Relaxed structures from a DFT study of Sb on Al's site in AlN (P63mc)

They can include metastable forms and reference structures, such as a clean host or a free molecule. Learned potentials proposed many of the starting structures, and made any amorphous part.

A periodic cell (Al31N32Sb, charge -1, atomic moments summing to 0.5 μB), relaxed in r2SCAN:
64
Lattice="7.7677 2.6908 -4.9791 -1.5535 8.0724 -4.9791 7.7677 2.6908 4.9791" pbc="T T T"
N 4.649 9.872 -8.033
N 7.795 9.859 -8.035
Al 3.106 8.965 -7.456
Al 6.218 8.981 -7.459
N 7.755 6.499 -5.761
N 4.649 6.291 -5.566
N 3.119 8.954 -5.563
N 6.203 8.999 -5.566
N 9.362 8.97 -5.558
N 10.915 11.66 -5.562
Al -0.011 7.189 -4.977
Al 3.097 7.178 -4.971
Al 6.223 7.189 -5.009
Al 9.292 7.173 -5.002
Al 4.649 9.839 -4.953
Al 7.792 9.82 -4.963
Al 10.884 9.878 -4.976
Al 12.456 12.594 -4.971
Sb 7.774 4.3 -4.781
N 1.602 4.501 -3.098
N 4.691 4.474 -3.092
N 10.86 4.465 -3.084
N 3.114 7.174 -3.074
N 6.226 7.164 -3.093
N 9.295 7.167 -3.084
N 12.364 7.207 -3.096
N 4.658 9.835 -3.084
N 7.763 9.827 -3.09
N 10.858 9.871 -3.078
N 13.925 9.898 -3.099
Al 3.117 3.591 -2.493
Al 1.572 6.263 -2.469
Al 4.676 6.273 -2.507
Al 10.847 6.27 -2.498
Al 3.116 8.965 -2.476
Al 6.213 8.961 -2.495
Al 9.313 8.966 -2.48
Al 12.412 8.981 -2.485
Al 7.762 6.31 -2.378
Al 9.359 3.547 -2.344
Al 6.183 3.555 -2.347
N 7.772 4.479 -2.243
N 1.728 0.829 -0.787
N 13.807 6.23 -0.783
N 3.083 3.586 -0.597
N 4.658 6.283 -0.61
N 10.85 6.276 -0.604
N 6.21 8.982 -0.608
N 9.327 8.977 -0.586
N 6.097 3.539 -0.461
N 9.438 3.527 -0.459
N 7.757 6.406 -0.482
Al 7.769 4.493 -0.216
Al 3.133 1.795 -0.022
Al 4.602 4.504 0.014
Al 10.933 4.493 0.015
Al 6.181 7.214 0.012
Al 9.335 7.206 0.016
Al 12.395 7.186 -0.029
N 7.762 4.496 1.804
N 10.922 4.513 1.884
Al 6.191 3.603 2.333
Al 9.334 3.595 2.329
Al 7.762 6.304 2.37
